Magnetic moments of Dy11V4Hg9 (Cmmm)

The starting structure is that of Tb11Ni4In9 (Cmmm), with Tb replaced by Dy, Ni replaced by V, and In replaced by Hg.

VASP relaxed the atoms and the lattice in PBE, with PBE PAW potentials (V_pv, Dy_3, Hg), a 520 eV cutoff, Gaussian smearing of 0.1 eV and 2×2×7 k-points along the computed cell's own vectors. The spins are collinear and spin–orbit coupling is left out, so no moment has an orbital part. An atom's moment is the part within a sphere round it, so the atoms' moments needn't add up to the cell's. In a test, such moments on V to Ni lay typically 0.2 to 0.4 μB from measured ordered moments. In a test, a search of spin orders like the one below ended with antiparallel spins for three in four known antiferromagnets, and with parallel ones for seven in eight ferromagnets.

Computing times, on virtual CPUs of a shared Intel Xeon server
Method | k-points | Work | Runs | Total CPU time
PBE (VASP) | 2×2×7 | 1 cell of 24 atoms, relaxed | 10 | 14 h
A total includes any relaxation, mostly from another method's geometry, and further runs for band edges, spin states, other properties or references, whose cells and meshes can differ.

The 4f electrons of Dy are frozen in the core, as in Dy³⁺, so no computed moment includes theirs. By Hund's rules the free ion has 10 μB, from spin and orbit together, and a crystal's field can lower that. The PBE formation energy is against the pure elements, each relaxed by the same method, and has no fitted corrections. In a test on known compounds, such values lay typically 0.05 eV per atom from measured enthalpies, and over 0.18 in one case of ten. It doesn't show whether the crystal is stable against other compounds.

Net spin moment of the 24-atom cell, without the 4f electrons of Dy: PBE gives 0.00 μB
Formation energy: PBE gives −0.175 eV/atom
Volume: PBE gives 24.66 Å³ per atom

In PBE the state given has antiparallel spins that cancel, and no gap or one of under 0.1 eV. Its spins started with sizes of 2.5 μB on V. The crystal was first relaxed from a start with parallel spins, and two other patterns of signs were then tried at that geometry. The lower lay 39 meV per atom of V below the first state, so it was relaxed in its turn and is the one given. The first had parallel spins, with a net moment of 12.90 μB for this cell. An order that wasn't tried may lie lower. The relaxation kept the symmetry of the atoms and their starting spins. Any distortions of under 0.02 Å were then averaged out.

The crystal is orthorhombic (Cmmm). Its 24-atom cell in JSON:
{"lattice_angstrom": [[7.3656, -10.7366, 0.0], [7.3656, 10.7366, 0.0], [0.0, 0.0, 3.7424]], "species": ["V", "V", "V", "V", "Dy", "Dy", "Dy", "Dy", "Dy", "Dy", "Dy", "Dy", "Dy", "Dy", "Dy", "Hg", "Hg", "Hg", "Hg", "Hg", "Hg", "Hg", "Hg", "Hg"], "fractional": [[0.4425, 0.2696, 0.5], [0.5575, 0.7304, 0.5], [0.2696, 0.4425, 0.5], [0.7304, 0.5575, 0.5], [0.415, 0.0771, 0.0], [0.585, 0.9229, 0.0], [0.0771, 0.415, 0.0], [0.9229, 0.585, 0.0], [0.1723, 0.8277, 0.0], [0.8277, 0.1723, 0.0], [0.3622, 0.6378, 0.0], [0.6378, 0.3622, 0.0], [0.2626, 0.2626, 0.0], [0.7374, 0.7374, 0.0], [0.0, 0.0, 0.0], [0.3766, 0.8441, 0.5], [0.6234, 0.1559, 0.5], [0.8441, 0.3766, 0.5], [0.1559, 0.6234, 0.5], [0.2143, 0.0523, 0.5], [0.7857, 0.9477, 0.5], [0.0523, 0.2143, 0.5], [0.9477, 0.7857, 0.5], [0.5, 0.5, 0.5]]}

Spin moments in μB, without the 4f electrons of Dy, in the same order of atoms:
PBE: 2.42 2.42 −2.42 −2.42 0.13 0.13 −0.13 −0.13 0.00 0.00 0.00 0.00 0.00 0.00 0.00 0.00 0.00 0.00 0.00 −0.01 −0.01 0.01 0.01 0.00